Relaxed structures: MgCd3S4

In MgCd3S4, one Cd atom in 12 (site 1 of 3) was replaced by Zn or Au. All runs used one cell of 32 atoms, in which the atoms and the lattice relaxed.

Zn substituting for Cd (site 1 of 3) in MgCd3S4 (P3m1), 1 in 12, relaxed in r2SCAN (VASP):
{"group": "P3m1", "cell": {"a": 8.214, "c": 13.333}, "sites": [["Cd", "1a", 0, 0, 0.2441], ["Cd", "1b", "1/3", "2/3", 0.4978], ["Cd", "3d", 0.3286, 0.1643, 0.5032], ["Cd", "3d", 0.5002, 0.0004, 0.7549], ["Cd", "3d", 0.5013, 0.0027, 0.2438], ["Mg", "1b", "1/3", "2/3", 0.0029], ["Mg", "3d", 0.3306, 0.1653, 0.9979], ["S", "1a", 0, 0, 0.0539], ["S", "1a", 0, 0, 0.5779], ["S", "1b", "1/3", "2/3", 0.3068], ["S", "1b", "1/3", "2/3", 0.8204], ["S", "3d", 0.0008, 0.5004, 0.5642], ["S", "3d", 0.315, 0.1575, 0.8138], ["S", "3d", 0.3323, 0.1661, 0.3117], ["S", "3d", 0.5013, 0.0026, 0.052], ["Zn", "1a", 0, 0, 0.7556]]}

Zn substituting for Cd (site 1 of 3) in MgCd3S4 (P3m1), 1 in 12, relaxed in PBEsol (VASP):
{"group": "P3m1", "cell": {"a": 8.163, "c": 13.231}, "sites": [["Cd", "1a", 0, 0, 0.2448], ["Cd", "1b", "1/3", "2/3", 0.4982], ["Cd", "3d", 0.3292, 0.1646, 0.5031], ["Cd", "3d", 0.5002, 0.0004, 0.7548], ["Cd", "3d", 0.5013, 0.0026, 0.2445], ["Mg", "1b", "1/3", "2/3", 0.0037], ["Mg", "3d", 0.3306, 0.1653, 0.998], ["S", "1a", 0, 0, 0.0548], ["S", "1a", 0, 0, 0.5762], ["S", "1b", "1/3", "2/3", 0.3072], ["S", "1b", "1/3", "2/3", 0.8197], ["S", "3d", 0.0007, 0.5004, 0.5641], ["S", "3d", 0.3151, 0.1575, 0.8125], ["S", "3d", 0.3324, 0.1662, 0.3118], ["S", "3d", 0.5014, 0.0028, 0.0531], ["Zn", "1a", 0, 0, 0.7538]]}

Au substituting for Cd (site 1 of 3) in MgCd3S4 (P3m1), 1 in 12, spin-polarized, relaxed in r2SCAN (VASP):
{"group": "P3m1", "cell": {"a": 8.212, "c": 13.457}, "sites": [["Au", "1a", 0, 0, 0.7547], ["Cd", "1a", 0, 0, 0.2443], ["Cd", "1b", "1/3", "2/3", 0.4996], ["Cd", "3d", 0.0001, 0.5, 0.2435], ["Cd", "3d", 0.3299, 0.165, 0.4994], ["Cd", "3d", 0.5004, 0.0008, 0.7533], ["Mg", "1b", "1/3", "2/3", 0.0013], ["Mg", "3d", 0.3322, 0.1661, 0.0012], ["S", "1a", 0, 0, 0.055], ["S", "1a", 0, 0, 0.5681], ["S", "1b", "1/3", "2/3", 0.31], ["S", "1b", "1/3", "2/3", 0.8194], ["S", "3d", 0.3264, 0.1632, 0.8185], ["S", "3d", 0.3337, 0.1668, 0.3098], ["S", "3d", 0.5001, 0.0002, 0.0537], ["S", "3d", 0.5004, 0.0008, 0.5645]]}

Au substituting for Cd (site 1 of 3) in MgCd3S4 (P3m1), 1 in 12, spin-polarized, relaxed in PBEsol (VASP):
{"group": "P3m1", "cell": {"a": 8.16, "c": 13.344}, "sites": [["Au", "1a", 0, 0, 0.7573], ["Cd", "1a", 0, 0, 0.2444], ["Cd", "1b", "1/3", "2/3", 0.4998], ["Cd", "3d", 0.3284, 0.1642, 0.4996], ["Cd", "3d", 0.5, 0, 0.2443], ["Cd", "3d", 0.5006, 0.0012, 0.7526], ["Mg", "1b", "1/3", "2/3", 0.0015], ["Mg", "3d", 0.3325, 0.1663, 0.001], ["S", "1a", 0, 0, 0.0555], ["S", "1a", 0, 0, 0.5701], ["S", "1b", "1/3", "2/3", 0.3101], ["S", "1b", "1/3", "2/3", 0.8177], ["S", "3d", 0.3264, 0.1632, 0.8167], ["S", "3d", 0.3334, 0.1667, 0.3101], ["S", "3d", 0.5001, 0.0002, 0.0547], ["S", "3d", 0.5005, 0.001, 0.5637]]}
